Relaxed structures: MoWS4

Biaxial strain was applied to MoWS4 in the (0001) plane. Positive strain is tensile. The atoms and the rest of the lattice relaxed, so that the only stress is the imposed one.

MoWS4 (P-6m2), -0.8% biaxial strain in the (0001) plane, relaxed in rev-vdW-DF2 (VASP):
{"group": "P-6m2", "cell": {"a": 3.143, "c": 12.403}, "sites": [["Mo", "1d", "1/3", "2/3", 0.5], ["S", "2g", 0, 0, 0.3729], ["S", "2h", "1/3", "2/3", 0.128], ["W", "1a", 0, 0, 0]]}

MoWS4 (P-6m2), +0.8% biaxial strain in the (0001) plane, relaxed in rev-vdW-DF2 (VASP):
{"group": "P-6m2", "cell": {"a": 3.194, "c": 12.321}, "sites": [["Mo", "1d", "1/3", "2/3", 0.5], ["S", "2g", 0, 0, 0.3734], ["S", "2h", "1/3", "2/3", 0.1274], ["W", "1a", 0, 0, 0]]}

MoWS4 (P-6m2), +1.6% biaxial strain in the (0001) plane, relaxed in rev-vdW-DF2 (VASP):
{"group": "P-6m2", "cell": {"a": 3.219, "c": 12.282}, "sites": [["Mo", "1d", "1/3", "2/3", 0.5], ["S", "2g", 0, 0, 0.3737], ["S", "2h", "1/3", "2/3", 0.1271], ["W", "1a", 0, 0, 0]]}

MoWS4 (P-6m2), +1.6% biaxial strain in the (0001) plane, other dimensions held, relaxed in rev-vdW-DF2 (VASP):
{"group": "P-6m2", "cell": {"a": 3.219, "c": 12.369}, "sites": [["Mo", "1d", "1/3", "2/3", 0.5], ["S", "2g", 0, 0, 0.3745], ["S", "2h", "1/3", "2/3", 0.1262], ["W", "1a", 0, 0, 0]]}
